Crystal record: BaVF6 (R-3m)

The starting structure is a calculated one from the Open Quantum Materials Database.

We optimised the atoms and lattice with plane-wave HSE06, keeping the symmetry. We then ran r2SCAN+rVV10 on the result. For comparison we relaxed it with r2SCAN and the machine-learned potential MACE-MPA-0+D3(BJ).

Computing times, on virtual CPUs of a shared AMD EPYC server
Method | k-points | One run
HSE06 | 6×6×6 | 58 s on 4 CPUs
r2SCAN | 6×6×6 | 33 s on 1 CPU
r2SCAN+rVV10 | 6×6×6 | 24 s on 1 CPU
HISS | 3×3×3 | 49 s on 1 CPU
MACE-MPA-0+D3(BJ) | n/a | under 1 s on 1 CPU
One run is the wall time to compute the 8-atom cell from scratch, at fixed geometry with those k-points, plus any analysis of its bands, orbitals and charges, which differs between methods. Semilocal runs correct the energies, forces and stresses of HISS for a coarse k-mesh, and a single run's time leaves them out.

Bulk BaVF6 was computed with parallel spins. At its relaxed geometry under PBEsol, the lower of two antiparallel starts ends within 15 meV per magnetic atom, so the true order is left open.

data_BaVF6
_symmetry_space_group_name_H-M 'R-3m'
_symmetry_Int_Tables_number 166
_cell_length_a 7.442
_cell_length_b 7.442
_cell_length_c 7.177
_cell_angle_alpha 90
_cell_angle_beta 90
_cell_angle_gamma 120
loop_
_atom_site_label
_atom_site_fract_x
_atom_site_fract_y
_atom_site_fract_z
F1 0.2181 0.4362 0.0162
V1 0 0 0.5
Ba1 0 0 0

V has 6 F at 1.84 Å.

Property | Method and value
Band gap (eV) | HSE06 gives 3.25, r2SCAN gives 0.74, r2SCAN+rVV10 gives 0.73
Formation energy (eV/atom) | HSE06 gives −3.555, r2SCAN gives −3.633
Spin moment per atom (μB) | HSE06 gives 0.12, r2SCAN gives 0.12, r2SCAN+rVV10 gives 0.12
Volume per atom (Å³) | HSE06 gives 14.34, r2SCAN gives 14.05, MACE-MPA-0+D3(BJ) gives 14.77
Highest TO phonon at Γ (cm⁻¹) | MACE-MPA-0+D3(BJ) gives 592

The hybrid HISS in a DFT program disagrees on the band gap, giving 4.72 eV. PBEsol+DMFT in the program w2dynamics has no result, as its self-consistent loop didn't settle.

At 0 K, PBEsol in a DFT program finds it unstable against strain.